Tetragonal Fe2PtNi from first principles

Fe2PtNi was modelled from Fe2CoNi (I4/mmm; itself made from NiFe by substitution) by replacing Co by Pt.

Method
We optimised the atoms and lattice with plane-wave PBEsol in Quantum ESPRESSO, keeping the symmetry. We then ran r2SCAN (VASP) on the result. For comparison we relaxed it with the machine-learned potential MACE-MPA-0.

Computing times, on virtual CPUs of a shared server
Method | k-points | One run
PBEsol (Quantum ESPRESSO) | 14×14×14 | 4.9 min on 8 CPUs
r2SCAN (VASP) | 14×14×14 | not given
MACE-MPA-0 | n/a | under 1 s on 1 CPU
One run is the wall time to compute the 4-atom cell from scratch, at fixed geometry with those k-points, plus any analysis of its bands, orbitals and charges, which differs between methods.

The plasma energy is the unscreened one, from the bands' slopes on the Fermi surface, which was sampled on a fine grid of its own, and not on the k-mesh. It is not the plasmon's energy, which is shifted by transitions between bands. Among metals that have been measured, Drude fits to optical data mostly come within 10% of such values for simple and noble metals. They are up to about 40% lower for transition metals and their compounds, and lower still for strongly correlated ones. The mean over directions is a root mean square. Spin-orbit coupling can matter with Pt: in tests on metals with 5d elements, it lowered the plasma energy by 5% typically and 17% at most. The spins were started parallel, and another order may lie lower.

Structure
data_Fe2PtNi
_symmetry_space_group_name_H-M 'I4/mmm'
_symmetry_Int_Tables_number 139
_cell_length_a 3.635
_cell_length_b 3.635
_cell_length_c 7.345
_cell_angle_alpha 90
_cell_angle_beta 90
_cell_angle_gamma 90
loop_
_atom_site_label
_atom_site_fract_x
_atom_site_fract_y
_atom_site_fract_z
Fe1 0 0.5 0.25
Pt1 0 0 0.5
Ni1 0 0 0

Properties
Property | Method and value
Formation energy (eV/atom) | PBEsol gives −0.156, MACE-MPA-0 gives −0.160
Spin moment per atom (μB) | PBEsol gives 1.62, r2SCAN gives 1.73
Volume per atom (Å³) | PBEsol gives 12.13, MACE-MPA-0 gives 12.81
Drude plasma energy (mean over directions), in eV | PBEsol gives 6.01

It has no band gap in PBEsol.

Stability
At 0 K, MACE-MPA-0 finds no imaginary vibration in a supercell of 32 atoms.